Relaxed structures: LuY2Fe9

In LuY2Fe9, a fraction x of the Fe atoms was replaced by Co. Every composition used one cell of 12 atoms with 9 of these sites, and the atoms and the lattice relaxed.

LuY2Fe9 (R-3m), spin-polarized, relaxed in r2SCAN (VASP):
{"group": "R-3m", "cell": {"a": 5.156, "c": 24.287}, "sites": [["Fe", "3b", 0, 0, 0.5], ["Fe", "6c", 0, 0, 0.3326], ["Fe", "18h", 0.0026, 0.5013, 0.0798], ["Lu", "3a", 0, 0, 0], ["Y", "6c", 0, 0, 0.1417]]}

LuY2Fe6Co3 (R-3m), spin-polarized, relaxed in PBEsol (VASP):
{"group": "R-3m", "cell": {"a": 4.931, "c": 24.213}, "sites": [["Co", "3b", 0, 0, 0.5], ["Co", "6c", 0, 0, 0.3324], ["Fe", "18h", 0.0005, 0.5003, 0.0811], ["Lu", "3a", 0, 0, 0], ["Y", "6c", 0, 0, 0.1419]]}

LuY2Fe3Co6 (R-3m), spin-polarized, relaxed in PBEsol (VASP):
{"group": "R-3m", "cell": {"a": 4.982, "c": 23.319}, "sites": [["Co", "18h", 0.0007, 0.5003, 0.9187], ["Fe", "3b", 0, 0, 0.5], ["Fe", "6c", 0, 0, 0.3334], ["Lu", "3a", 0, 0, 0], ["Y", "6c", 0, 0, 0.1402]]}

LuY2FeCo8 (R3m), spin-polarized, relaxed in PBEsol (VASP):
{"group": "R3m", "cell": {"a": 4.889, "c": 23.855}, "sites": [["Co", "3a", 0, 0, 0.4997], ["Co", "3a", 0, 0, 0.6659], ["Co", "9b", 0.0003, 0.5002, 0.919], ["Co", "9b", 0.168, 0.3361, 0.4143], ["Fe", "3a", 0, 0, 0.3345], ["Lu", "3a", 0, 0, 0.0001], ["Y", "3a", 0, 0, 0.1396], ["Y", "3a", 0, 0, 0.8602]]}

LuY2Co9 (R-3m), spin-polarized, relaxed in PBEsol (VASP):
{"group": "R-3m", "cell": {"a": 4.858, "c": 24.037}, "sites": [["Co", "3b", 0, 0, 0.5], ["Co", "6c", 0, 0, 0.3341], ["Co", "18h", 0.0004, 0.5002, 0.9195], ["Lu", "3a", 0, 0, 0], ["Y", "6c", 0, 0, 0.1393]]}
